Relaxed structures: HfSn2

In HfSn2, a fraction x of the Hf atoms was replaced by Ti. Every composition used one cell of 12 atoms with 4 of these sites, and the atoms and the lattice relaxed.

HfSn2 (I4/mcm), relaxed in r2SCAN (our DFT code):
{"group": "I4/mcm", "cell": {"a": 7.17, "c": 6.043}, "sites": [["Hf", "4a", 0, 0, 0.25], ["Sn", "8h", 0.2, 0.3, 0.5]]}

HfSn2 (I4/mcm), relaxed in optPBE-vdW (VASP):
{"group": "I4/mcm", "cell": {"a": 7.222, "c": 6.029}, "sites": [["Hf", "4a", 0, 0, 0.25], ["Sn", "8h", 0.1883, 0.3117, 0.5]]}

HfSn2 (I4/mcm), relaxed in r2SCAN+D3(BJ)-ATM (our DFT code):
{"group": "I4/mcm", "cell": {"a": 7.127, "c": 6.025}, "sites": [["Hf", "4a", 0, 0, 0.25], ["Sn", "8h", 0.1978, 0.3022, 0.5]]}

HfSn2 (I4/mcm), relaxed in HSE06 (our DFT code):
{"group": "I4/mcm", "cell": {"a": 7.155, "c": 6.02}, "sites": [["Hf", "4a", 0, 0, 0.25], ["Sn", "8h", 0.1954, 0.3046, 0.5]]}

Hf3TiSn8 (P422), unstable to distortion according to a learned potential, relaxed in PBEsol (our DFT code):
{"group": "P422", "cell": {"a": 7.025, "c": 5.74}, "sites": [["Hf", "1b", 0, 0, 0.5], ["Hf", "1c", 0.5, 0.5, 0], ["Hf", "1d", 0.5, 0.5, 0.5], ["Sn", "8p", 0.1693, 0.3229, 0.2406], ["Ti", "1a", 0, 0, 0]]}

Hf3TiSn8 (P422), unstable to distortion according to a learned potential, relaxed in optPBE-vdW (VASP):
{"group": "P422", "cell": {"a": 7.167, "c": 5.896}, "sites": [["Hf", "1b", 0, 0, 0.5], ["Hf", "1c", 0.5, 0.5, 0], ["Hf", "1d", 0.5, 0.5, 0.5], ["Sn", "8p", 0.1767, 0.316, 0.2433], ["Ti", "1a", 0, 0, 0]]}

Hf3TiSn8 (P422), unstable to distortion according to a learned potential, relaxed in r2SCAN+D3(BJ)-ATM (our DFT code):
{"group": "P422", "cell": {"a": 7.059, "c": 5.979}, "sites": [["Hf", "1b", 0, 0, 0.5], ["Hf", "1c", 0.5, 0.5, 0], ["Hf", "1d", 0.5, 0.5, 0.5], ["Sn", "8p", 0.1935, 0.2994, 0.2444], ["Ti", "1a", 0, 0, 0]]}

HfTiSn4 (I422), relaxed in r2SCAN (our DFT code) (doubtful: two programs disagree under PBEsol):
{"group": "I422", "cell": {"a": 7.049, "c": 5.945}, "sites": [["Hf", "2b", 0, 0, 0.5], ["Sn", "8j", 0.1999, 0.3001, 0.25], ["Ti", "2a", 0, 0, 0]]}

HfTiSn4 (I422), relaxed in PBEsol (our DFT code) (doubtful: two programs disagree under PBEsol):
{"group": "I422", "cell": {"a": 7.001, "c": 5.621}, "sites": [["Hf", "2a", 0, 0, 0], ["Sn", "8j", 0.1716, 0.3284, 0.75], ["Ti", "2b", 0, 0, 0.5]]}

HfTiSn4 (I422), relaxed in optPBE-vdW (VASP):
{"group": "I422", "cell": {"a": 7.124, "c": 5.823}, "sites": [["Hf", "2b", 0, 0, 0.5], ["Sn", "8j", 0.1805, 0.3195, 0.25], ["Ti", "2a", 0, 0, 0]]}

HfTiSn4 (I422), relaxed in r2SCAN+D3(BJ)-ATM (our DFT code):
{"group": "I422", "cell": {"a": 7.008, "c": 5.907}, "sites": [["Hf", "2b", 0, 0, 0.5], ["Sn", "8j", 0.1962, 0.3038, 0.25], ["Ti", "2a", 0, 0, 0]]}

HfTiSn4 (I422), relaxed in HSE06 (our DFT code):
{"group": "I422", "cell": {"a": 7.058, "c": 5.821}, "sites": [["Hf", "2b", 0, 0, 0.5], ["Sn", "8j", 0.1901, 0.3099, 0.25], ["Ti", "2a", 0, 0, 0]]}

HfTi3Sn8 (P422), unstable to distortion according to a learned potential, relaxed in PBEsol (our DFT code):
{"group": "P422", "cell": {"a": 6.938, "c": 5.543}, "sites": [["Hf", "1b", 0, 0, 0.5], ["Sn", "8p", 0.1746, 0.3337, 0.2428], ["Ti", "1a", 0, 0, 0], ["Ti", "1c", 0.5, 0.5, 0], ["Ti", "1d", 0.5, 0.5, 0.5]]}

HfTi3Sn8 (P422), unstable to distortion according to a learned potential, relaxed in optPBE-vdW (VASP):
{"group": "P422", "cell": {"a": 7.047, "c": 5.763}, "sites": [["Hf", "1b", 0, 0, 0.5], ["Sn", "8p", 0.1836, 0.3246, 0.2448], ["Ti", "1a", 0, 0, 0], ["Ti", "1c", 0.5, 0.5, 0], ["Ti", "1d", 0.5, 0.5, 0.5]]}

HfTi3Sn8 (P422), unstable to distortion according to a learned potential, relaxed in r2SCAN+D3(BJ)-ATM (our DFT code):
{"group": "P422", "cell": {"a": 6.927, "c": 5.829}, "sites": [["Hf", "1b", 0, 0, 0.5], ["Sn", "8p", 0.197, 0.311, 0.2451], ["Ti", "1a", 0, 0, 0], ["Ti", "1c", 0.5, 0.5, 0], ["Ti", "1d", 0.5, 0.5, 0.5]]}

TiSn2 (I4/mcm), relaxed in r2SCAN (our DFT code):
{"group": "I4/mcm", "cell": {"a": 6.9, "c": 5.798}, "sites": [["Sn", "8h", 0.1951, 0.3049, 0.5], ["Ti", "4a", 0, 0, 0.25]]}

TiSn2 (I4/mcm), relaxed in optPBE-vdW (VASP):
{"group": "I4/mcm", "cell": {"a": 6.98, "c": 5.709}, "sites": [["Sn", "8h", 0.1803, 0.3197, 0.5], ["Ti", "4a", 0, 0, 0.25]]}

TiSn2 (I4/mcm), relaxed in r2SCAN+D3(BJ)-ATM (our DFT code):
{"group": "I4/mcm", "cell": {"a": 6.871, "c": 5.705}, "sites": [["Sn", "8h", 0.1879, 0.3121, 0.5], ["Ti", "4a", 0, 0, 0.25]]}
